Relaxed structures: Ti6Co5

One point defect at a time was put into Ti6Co5: Ti interstitial; H interstitial. The perfect cell has 33 atoms. Its lattice was held, and the atoms relaxed.

Ti6Co5 (Cmmm), relaxed in PBEsol:
{"group": "Cmmm", "cell": {"a": 4.105, "b": 12.306, "c": 5.829}, "sites": [["Co", "2b", 0, 0.5, 0], ["Co", "4i", 0, 0.1696, 0], ["Co", "4j", 0, 0.1714, 0.5], ["Ti", "4k", 0, 0, 0.2596], ["Ti", "8n", 0, 0.3386, 0.2538]]}

A neutral Ti interstitial in Ti6Co5 (Cmmm), 33-atom cell, relaxed in PBEsol:
{"group": "C2/m", "cell": {"a": 12.314, "b": 12.306, "c": 7.129, "beta": 125.15}, "sites": [["Co", "2b", 0, 0.5, 0], ["Co", "4g", 0, 0.1729, 0], ["Co", "4h", 0, 0.3308, 0.5], ["Co", "4i", 0.1703, 0, 0.998], ["Co", "8j", 0.165, 0.1724, 0.4987], ["Co", "8j", 0.1665, 0.3335, 0.0042], ["Ti", "2c", 0, 0, 0.5], ["Ti", "4i", 0.081, 0.5, 0.7393], ["Ti", "4i", 0.0892, 0, 0.25], ["Ti", "4i", 0.2457, 0.5, 0.2577], ["Ti", "8j", 0.0851, 0.3388, 0.2553], ["Ti", "8j", 0.0866, 0.1698, 0.7587], ["Ti", "8j", 0.2486, 0.3392, 0.7429]]}

A neutral H interstitial in Ti6Co5 (Cmmm), 33-atom cell, spin-polarized, relaxed in PBEsol:
34
Lattice="-4.1047 0 5.8286 6.1571 -6.1529 0 6.1571 6.1529 0" pbc="T T T"
Co 2.057 0.029 0
Co 8.2 2.106 0.003
Ti 4.073 4.177 1.447
Ti 4.097 -4.143 1.477
Ti 2.052 -1.959 1.479
Ti 6.149 -1.962 1.474
Ti 0.017 0.048 1.479
Ti 4.099 0.026 1.516
Ti 8.195 0.026 1.507
Ti 2.047 2.011 1.477
Ti 6.146 2.008 1.47
Co 2.034 -4.004 2.909
Co 6.151 -4.01 2.908
Co 4.096 -2.082 2.909
H -1.112 -0.876 2.909
Co 4.101 2.133 2.91
Co 2.043 4.07 2.906
Co 6.134 4.054 2.912
Ti 4.097 -4.138 4.344
Ti 2.049 -1.96 4.347
Ti 6.15 -1.955 4.33
Ti 0.015 0.047 4.339
Ti 4.094 0.027 4.309
Ti 8.204 0.026 4.305
Ti 2.046 2.013 4.34
Ti 6.148 2.002 4.344
Ti 4.075 4.172 4.376
Co 2.041 -4.04 5.822
Co -0.004 -2.067 5.823
Co 4.096 -2.056 5.82
Co 2.053 0.025 5.826
Co 6.149 0.023 5.814
Co -0.016 2.112 5.816
Co 2.04 4.093 5.826
